Relaxed structures: AgIn2

In AgIn2, a fraction x of the Ag atoms was replaced by Au. Every composition used one cell of 12 atoms with 4 of these sites, and the atoms and the lattice relaxed.

AgIn2 (I4/mcm), relaxed in SG4 (VASP) (doubtful: the k-mesh, or the interpolation on it, may be too coarse):
{"group": "I4/mcm", "cell": {"a": 6.77, "c": 5.683}, "sites": [["Ag", "4a", 0, 0, 0.25], ["In", "8h", 0.1557, 0.3443, 0.5]]}

AgIn2 (I4/mcm), relaxed in HSE03 (our DFT code) (doubtful: the k-mesh, or the interpolation on it, may be too coarse):
{"group": "I4/mcm", "cell": {"a": 6.877, "c": 5.802}, "sites": [["Ag", "4a", 0, 0, 0.25], ["In", "8h", 0.1558, 0.3442, 0.5]]}

AgIn2 (I4/mcm), relaxed in HSE06 (our DFT code) (doubtful: the k-mesh, or the interpolation on it, may be too coarse):
{"group": "I4/mcm", "cell": {"a": 6.866, "c": 5.791}, "sites": [["Ag", "4a", 0, 0, 0.25], ["In", "8h", 0.1556, 0.3444, 0.5]]}

Ag3AuIn8 (P422), relaxed in LDA (VASP) (doubtful: the k-mesh, or the interpolation on it, may be too coarse):
{"group": "P422", "cell": {"a": 6.689, "c": 5.63}, "sites": [["Ag", "1b", 0, 0, 0.5], ["Ag", "1c", 0.5, 0.5, 0], ["Ag", "1d", 0.5, 0.5, 0.5], ["Au", "1a", 0, 0, 0], ["In", "8p", 0.1546, 0.3454, 0.2497]]}

Ag3AuIn8 (P422), relaxed in SG4 (VASP) (doubtful: the k-mesh, or the interpolation on it, may be too coarse):
{"group": "P422", "cell": {"a": 6.764, "c": 5.678}, "sites": [["Ag", "1b", 0, 0, 0.5], ["Ag", "1c", 0.5, 0.5, 0], ["Ag", "1d", 0.5, 0.5, 0.5], ["Au", "1a", 0, 0, 0], ["In", "8p", 0.1547, 0.3447, 0.2491]]}

Ag3AuIn8 (P422), relaxed in r2SCAN (our DFT code) (doubtful: the k-mesh, or the interpolation on it, may be too coarse):
{"group": "P422", "cell": {"a": 6.826, "c": 5.757}, "sites": [["Ag", "1b", 0, 0, 0.5], ["Ag", "1c", 0.5, 0.5, 0], ["Ag", "1d", 0.5, 0.5, 0.5], ["Au", "1a", 0, 0, 0], ["In", "8p", 0.154, 0.3447, 0.2487]]}

Ag3AuIn8 (P422), relaxed in HSE03 (our DFT code) (doubtful: the k-mesh, or the interpolation on it, may be too coarse):
{"group": "P422", "cell": {"a": 6.865, "c": 5.787}, "sites": [["Ag", "1b", 0, 0, 0.5], ["Ag", "1c", 0.5, 0.5, 0], ["Ag", "1d", 0.5, 0.5, 0.5], ["Au", "1a", 0, 0, 0], ["In", "8p", 0.1539, 0.3441, 0.2481]]}

Ag3AuIn8 (P422), relaxed in HSE06 (our DFT code) (doubtful: the k-mesh, or the interpolation on it, may be too coarse):
{"group": "P422", "cell": {"a": 6.854, "c": 5.776}, "sites": [["Ag", "1b", 0, 0, 0.5], ["Ag", "1c", 0.5, 0.5, 0], ["Ag", "1d", 0.5, 0.5, 0.5], ["Au", "1a", 0, 0, 0], ["In", "8p", 0.1537, 0.3443, 0.248]]}

AgAuIn4 (I422), relaxed in PBEsol (our DFT code) (doubtful: the k-mesh, or the interpolation on it, may be too coarse):
{"group": "I422", "cell": {"a": 6.761, "c": 5.692}, "sites": [["Ag", "2a", 0, 0, 0], ["Au", "2b", 0, 0, 0.5], ["In", "8j", 0.1541, 0.3459, 0.25]]}

AgAuIn4 (I422), relaxed in LDA (VASP) (doubtful: the k-mesh, or the interpolation on it, may be too coarse):
{"group": "I422", "cell": {"a": 6.686, "c": 5.635}, "sites": [["Ag", "2a", 0, 0, 0], ["Au", "2b", 0, 0, 0.5], ["In", "8j", 0.1538, 0.3462, 0.25]]}

AgAuIn4 (I422), relaxed in SG4 (VASP) (doubtful: the k-mesh, or the interpolation on it, may be too coarse):
{"group": "I422", "cell": {"a": 6.757, "c": 5.677}, "sites": [["Ag", "2a", 0, 0, 0], ["Au", "2b", 0, 0, 0.5], ["In", "8j", 0.1543, 0.3457, 0.25]]}

AgAuIn4 (I422), relaxed in r2SCAN (our DFT code) (doubtful: the k-mesh, or the interpolation on it, may be too coarse):
{"group": "I422", "cell": {"a": 6.815, "c": 5.754}, "sites": [["Ag", "2a", 0, 0, 0], ["Au", "2b", 0, 0, 0.5], ["In", "8j", 0.1541, 0.3459, 0.25]]}

AgAuIn4 (I422), relaxed in HSE03 (our DFT code) (doubtful: the k-mesh, or the interpolation on it, may be too coarse):
{"group": "I422", "cell": {"a": 6.849, "c": 5.775}, "sites": [["Ag", "2a", 0, 0, 0], ["Au", "2b", 0, 0, 0.5], ["In", "8j", 0.154, 0.346, 0.25]]}

AgAuIn4 (I422), relaxed in HSE06 (our DFT code) (doubtful: the k-mesh, or the interpolation on it, may be too coarse):
{"group": "I422", "cell": {"a": 6.837, "c": 5.766}, "sites": [["Ag", "2a", 0, 0, 0], ["Au", "2b", 0, 0, 0.5], ["In", "8j", 0.1539, 0.3461, 0.25]]}

AgAu3In8 (P422), relaxed in LDA (VASP) (doubtful: the k-mesh, or the interpolation on it, may be too coarse):
{"group": "P422", "cell": {"a": 6.679, "c": 5.653}, "sites": [["Ag", "1c", 0.5, 0.5, 0], ["Au", "1a", 0, 0, 0], ["Au", "1b", 0, 0, 0.5], ["Au", "1d", 0.5, 0.5, 0.5], ["In", "8p", 0.1536, 0.3466, 0.2506]]}

AgAu3In8 (P422), relaxed in SG4 (VASP) (doubtful: the k-mesh, or the interpolation on it, may be too coarse):
{"group": "P422", "cell": {"a": 6.748, "c": 5.687}, "sites": [["Ag", "1c", 0.5, 0.5, 0], ["Au", "1a", 0, 0, 0], ["Au", "1b", 0, 0, 0.5], ["Au", "1d", 0.5, 0.5, 0.5], ["In", "8p", 0.1538, 0.3457, 0.2511]]}

AgAu3In8 (P422), relaxed in r2SCAN (our DFT code) (doubtful: the k-mesh, or the interpolation on it, may be too coarse):
{"group": "P422", "cell": {"a": 6.799, "c": 5.77}, "sites": [["Ag", "1c", 0.5, 0.5, 0], ["Au", "1a", 0, 0, 0], ["Au", "1b", 0, 0, 0.5], ["Au", "1d", 0.5, 0.5, 0.5], ["In", "8p", 0.1533, 0.3455, 0.2517]]}

AgAu3In8 (P422), relaxed in HSE03 (our DFT code) (doubtful: the k-mesh, or the interpolation on it, may be too coarse):
{"group": "P422", "cell": {"a": 6.832, "c": 5.78}, "sites": [["Ag", "1c", 0.5, 0.5, 0], ["Au", "1a", 0, 0, 0], ["Au", "1b", 0, 0, 0.5], ["Au", "1d", 0.5, 0.5, 0.5], ["In", "8p", 0.1531, 0.3453, 0.252]]}

AgAu3In8 (P422), relaxed in HSE06 (our DFT code) (doubtful: the k-mesh, or the interpolation on it, may be too coarse):
{"group": "P422", "cell": {"a": 6.821, "c": 5.772}, "sites": [["Ag", "1c", 0.5, 0.5, 0], ["Au", "1a", 0, 0, 0], ["Au", "1b", 0, 0, 0.5], ["Au", "1d", 0.5, 0.5, 0.5], ["In", "8p", 0.153, 0.3455, 0.252]]}

AuIn2 (I4/mcm), relaxed in LDA (VASP) (doubtful: the k-mesh, or the interpolation on it, may be too coarse):
{"group": "I4/mcm", "cell": {"a": 6.67, "c": 5.669}, "sites": [["Au", "4a", 0, 0, 0.25], ["In", "8h", 0.1529, 0.3471, 0.5]]}

AuIn2 (I4/mcm), relaxed in SG4 (VASP) (doubtful: the k-mesh, or the interpolation on it, may be too coarse):
{"group": "I4/mcm", "cell": {"a": 6.735, "c": 5.696}, "sites": [["Au", "4a", 0, 0, 0.25], ["In", "8h", 0.1535, 0.3465, 0.5]]}

AuIn2 (I4/mcm), relaxed in r2SCAN (our DFT code) (doubtful: the k-mesh, or the interpolation on it, may be too coarse):
{"group": "I4/mcm", "cell": {"a": 6.781, "c": 5.784}, "sites": [["Au", "4a", 0, 0, 0.25], ["In", "8h", 0.1535, 0.3465, 0.5]]}

AuIn2 (I4/mcm), relaxed in HSE03 (our DFT code) (doubtful: the k-mesh, or the interpolation on it, may be too coarse):
{"group": "I4/mcm", "cell": {"a": 6.814, "c": 5.783}, "sites": [["Au", "4a", 0, 0, 0.25], ["In", "8h", 0.1535, 0.3465, 0.5]]}
